Relaxed structures: BaAl4

Biaxial strain was applied to BaAl4 in the (001) plane. Positive strain is tensile. The atoms and the rest of the lattice relaxed, so that the only stress is the imposed one.

BaAl4 (I4/mmm), relaxed in RPBE (Quantum ESPRESSO):
{"group": "I4/mmm", "cell": {"a": 4.598, "c": 11.352}, "sites": [["Al", "4d", 0, 0.5, 0.25], ["Al", "4e", 0, 0, 0.3804], ["Ba", "2a", 0, 0, 0]]}

BaAl4 (I4/mmm), relaxed in r2SCAN+D3(BJ) (GPAW):
{"group": "I4/mmm", "cell": {"a": 4.546, "c": 11.281}, "sites": [["Al", "4d", 0, 0.5, 0.25], ["Al", "4e", 0, 0, 0.3807], ["Ba", "2a", 0, 0, 0]]}

BaAl4 (I4/mmm), +1.5% biaxial strain in the (001) plane, relaxed in PBE (VASP):
{"group": "I4/mmm", "cell": {"a": 4.642, "c": 11.202}, "sites": [["Al", "4d", 0, 0.5, 0.25], ["Al", "4e", 0, 0, 0.3803], ["Ba", "2a", 0, 0, 0]]}

BaAl4 (I4/mmm), +1.5% biaxial strain in the (001) plane, relaxed in RPBE (Quantum ESPRESSO):
{"group": "I4/mmm", "cell": {"a": 4.667, "c": 11.248}, "sites": [["Al", "4d", 0, 0.5, 0.25], ["Al", "4e", 0, 0, 0.3796], ["Ba", "2a", 0, 0, 0]]}

BaAl4 (I4/mmm), +1.5% biaxial strain in the (001) plane, relaxed in r2SCAN+D3(BJ) (GPAW):
{"group": "I4/mmm", "cell": {"a": 4.614, "c": 11.182}, "sites": [["Al", "4d", 0, 0.5, 0.25], ["Al", "4e", 0, 0, 0.38], ["Ba", "2a", 0, 0, 0]]}

BaAl4 (I4/mmm), +3% biaxial strain in the (001) plane, relaxed in r2SCAN (VASP):
{"group": "I4/mmm", "cell": {"a": 4.704, "c": 11.087}, "sites": [["Al", "4d", 0, 0.5, 0.25], ["Al", "4e", 0, 0, 0.3789], ["Ba", "2a", 0, 0, 0]]}

BaAl4 (I4/mmm), +3% biaxial strain in the (001) plane, relaxed in PBE (VASP):
{"group": "I4/mmm", "cell": {"a": 4.711, "c": 11.07}, "sites": [["Al", "4d", 0, 0.5, 0.25], ["Al", "4e", 0, 0, 0.379], ["Ba", "2a", 0, 0, 0]]}

BaAl4 (I4/mmm), +3% biaxial strain in the (001) plane, relaxed in RPBE (Quantum ESPRESSO):
{"group": "I4/mmm", "cell": {"a": 4.736, "c": 11.12}, "sites": [["Al", "4d", 0, 0.5, 0.25], ["Al", "4e", 0, 0, 0.3784], ["Ba", "2a", 0, 0, 0]]}

BaAl4 (I4/mmm), +3% biaxial strain in the (001) plane, relaxed in r2SCAN+D3(BJ) (GPAW):
{"group": "I4/mmm", "cell": {"a": 4.683, "c": 11.064}, "sites": [["Al", "4d", 0, 0.5, 0.25], ["Al", "4e", 0, 0, 0.3791], ["Ba", "2a", 0, 0, 0]]}

BaAl4 (I4/mmm), +4.5% biaxial strain in the (001) plane, relaxed in r2SCAN (VASP):
{"group": "I4/mmm", "cell": {"a": 4.773, "c": 10.966}, "sites": [["Al", "4d", 0, 0.5, 0.25], ["Al", "4e", 0, 0, 0.3777], ["Ba", "2a", 0, 0, 0]]}

BaAl4 (I4/mmm), +4.5% biaxial strain in the (001) plane, relaxed in PBE (VASP):
{"group": "I4/mmm", "cell": {"a": 4.779, "c": 10.933}, "sites": [["Al", "4d", 0, 0.5, 0.25], ["Al", "4e", 0, 0, 0.3776], ["Ba", "2a", 0, 0, 0]]}

BaAl4 (I4/mmm), +4.5% biaxial strain in the (001) plane, relaxed in RPBE (Quantum ESPRESSO):
{"group": "I4/mmm", "cell": {"a": 4.805, "c": 10.988}, "sites": [["Al", "4d", 0, 0.5, 0.25], ["Al", "4e", 0, 0, 0.377], ["Ba", "2a", 0, 0, 0]]}

BaAl4 (I4/mmm), +4.5% biaxial strain in the (001) plane, relaxed in r2SCAN+D3(BJ) (GPAW):
{"group": "I4/mmm", "cell": {"a": 4.751, "c": 10.938}, "sites": [["Al", "4d", 0, 0.5, 0.25], ["Al", "4e", 0, 0, 0.3778], ["Ba", "2a", 0, 0, 0]]}

BaAl4 (I4/mmm), +4.5% biaxial strain in the (001) plane, other dimensions held, relaxed in r2SCAN (VASP):
{"group": "I4/mmm", "cell": {"a": 4.773, "c": 11.303}, "sites": [["Al", "4d", 0, 0.5, 0.25], ["Al", "4e", 0, 0, 0.3785], ["Ba", "2a", 0, 0, 0]]}

BaAl4 (I4/mmm), +4.5% biaxial strain in the (001) plane, other dimensions held, relaxed in PBE (VASP):
{"group": "I4/mmm", "cell": {"a": 4.779, "c": 11.306}, "sites": [["Al", "4d", 0, 0.5, 0.25], ["Al", "4e", 0, 0, 0.3787], ["Ba", "2a", 0, 0, 0]]}

BaAl4 (I4/mmm), +4.5% biaxial strain in the (001) plane, other dimensions held, relaxed in RPBE (Quantum ESPRESSO):
{"group": "I4/mmm", "cell": {"a": 4.805, "c": 11.352}, "sites": [["Al", "4d", 0, 0.5, 0.25], ["Al", "4e", 0, 0, 0.378], ["Ba", "2a", 0, 0, 0]]}

BaAl4 (I4/mmm), +4.5% biaxial strain in the (001) plane, other dimensions held, relaxed in r2SCAN+D3(BJ) (GPAW):
{"group": "I4/mmm", "cell": {"a": 4.751, "c": 11.28}, "sites": [["Al", "4d", 0, 0.5, 0.25], ["Al", "4e", 0, 0, 0.3787], ["Ba", "2a", 0, 0, 0]]}
